Crystal record: HoMn9In2 (P63/mmc)

The starting structure is that of Mg2CeCu9 (P63/mmc), with Ce replaced by Ho, Cu replaced by Mn, and Mg replaced by In.

Method
VASP relaxed the atoms and the lattice in PBE, with PBE PAW potentials (Mn_pv, In_d, Ho_3), a 520 eV cutoff, Gaussian smearing of 0.1 eV and 6×6×2 k-points along the computed cell's own vectors. The spins are collinear and spin–orbit coupling is left out, so no moment has an orbital part. An atom's moment is the part within a sphere round it, so the atoms' moments needn't add up to the cell's. In a test, such moments on V to Ni lay typically 0.2 to 0.4 μB from measured ordered moments.

Computing times, on virtual CPUs of a shared Intel Xeon server
Method | k-points | Work | Runs | Total CPU time
PBE (VASP) | 6×6×2 | 1 cell of 24 atoms, relaxed | 6 | 40 h
A total includes any relaxation, mostly from another method's geometry, and further runs for band edges, spin states, other properties or references, whose cells and meshes can differ.

The 4f electrons of Ho are frozen in the core, as in Ho³⁺, so no computed moment includes theirs. By Hund's rules the free ion has 10 μB, from spin and orbit together, and a crystal's field can lower that. The PBE formation energy is against the pure elements, each relaxed by the same method, and has no fitted corrections. In a test on known compounds, such values lay typically 0.05 eV per atom from measured enthalpies, and over 0.18 in one case of ten.

Structure
The crystal is hexagonal (P63/mmc). Its 24-atom cell in JSON:
{"lattice_angstrom": [[5.1238, 0.0, 0.0], [-2.5619, 4.4373, 0.0], [0.0, 0.0, 15.5792]], "species": ["Mn", "Mn", "Mn", "Mn", "Mn", "Mn", "Mn", "Mn", "Mn", "Mn", "Mn", "Mn", "Mn", "Mn", "Mn", "Mn", "Mn", "Mn", "In", "In", "In", "In", "Ho", "Ho"], "fractional": [[0.0, 0.0, 0.5], [0.0, 0.0, 0.0], [0.0, 0.0, 0.75], [0.0, 0.0, 0.25], [0.6667, 0.3333, 0.75], [0.3333, 0.6667, 0.25], [0.339, 0.1695, 0.6238], [0.1695, 0.339, 0.1238], [0.1695, 0.8305, 0.1238], [0.8305, 0.1695, 0.6238], [0.8305, 0.661, 0.6238], [0.661, 0.8305, 0.3762], [0.1695, 0.339, 0.3762], [0.661, 0.8305, 0.1238], [0.1695, 0.8305, 0.3762], [0.8305, 0.1695, 0.8762], [0.339, 0.1695, 0.8762], [0.8305, 0.661, 0.8762], [0.6667, 0.3333, 0.0399], [0.3333, 0.6667, 0.5399], [0.3333, 0.6667, 0.9601], [0.6667, 0.3333, 0.4601], [0.6667, 0.3333, 0.25], [0.3333, 0.6667, 0.75]]}

Spin moments in μB, without the 4f electrons of Ho, in the same order of atoms:
PBE: −2.27 −2.27 −2.42 −2.42 −2.17 −2.17 2.03 2.03 2.03 2.03 2.03 2.03 2.03 2.03 2.03 2.03 2.03 2.03 −0.06 −0.06 −0.06 −0.06 −0.15 −0.15

Results
Net spin moment of the 24-atom cell, without the 4f electrons of Ho: PBE gives 10.60 μB
Formation energy: PBE gives 0.142 eV/atom
Volume: PBE gives 14.76 Å³ per atom

In PBE the state given has antiparallel spins that don't cancel, and no gap or one of under 0.1 eV. Its spins started with sizes of 4 μB on Mn. The crystal was relaxed from a start with parallel spins. No other order was tried, so the true one is left open. The relaxation kept the symmetry of the atoms and their starting spins. Any distortions of under 0.02 Å were then averaged out.

As the formation energy is positive, the crystal is unstable against its elements in this method.